Relaxed structures: Pd3Li

Films of Pd3Li with (111) faces were cut to different thicknesses. Each has the bulk's composition, and bare surfaces. The in-plane lattice was held at the bulk's, and all atoms relaxed.

The (111) surface of Pd3Li (Pm-3m), 4.5 Å film, relaxed in PBE (VASP):
8
Lattice="5.486 0 0 -2.743 4.751 0 0 0 15.2432" pbc="T T F"
Li 2.743 1.584 6.422
Pd 0 1.604 6.536
Pd -1.354 3.949 6.536
Pd 1.354 3.949 6.536
Pd 1.389 0.802 8.707
Pd 4.097 0.802 8.707
Pd 2.743 3.147 8.707
Li 0 3.167 8.822

The (111) surface of Pd3Li (Pm-3m), 6.7 Å film, relaxed in PBE (VASP):
12
Lattice="5.486 0 0 -2.743 4.751 0 0 0 17.4864" pbc="T T F"
Pd 0 1.599 6.533
Li 2.743 1.584 6.467
Pd -1.358 3.951 6.533
Pd 1.358 3.951 6.533
Pd 1.372 0.792 8.743
Pd 4.115 0.792 8.743
Li 0 3.167 8.743
Pd 2.743 3.167 8.743
Li 0 0 11.02
Pd -1.358 2.383 10.953
Pd 1.358 2.383 10.953
Pd 0 4.736 10.953

The (111) surface of Pd3Li (Pm-3m), 9.0 Å film, relaxed in PBE (VASP):
16
Lattice="5.486 0 0 -2.743 4.751 0 0 0 19.7296" pbc="T T F"
Pd 0 1.594 6.541
Li 2.743 1.584 6.487
Pd -1.363 3.954 6.541
Pd 1.363 3.954 6.541
Li 0 3.167 8.739
Pd 1.37 0.791 8.758
Pd 4.116 0.791 8.758
Pd 2.743 3.169 8.758
Li 0 0 10.991
Pd -1.37 2.376 10.971
Pd 1.37 2.376 10.971
Pd 0 4.749 10.971
Pd 0 1.573 13.189
Li 2.743 1.584 13.243
Pd -1.38 3.964 13.189
Pd 1.38 3.964 13.189
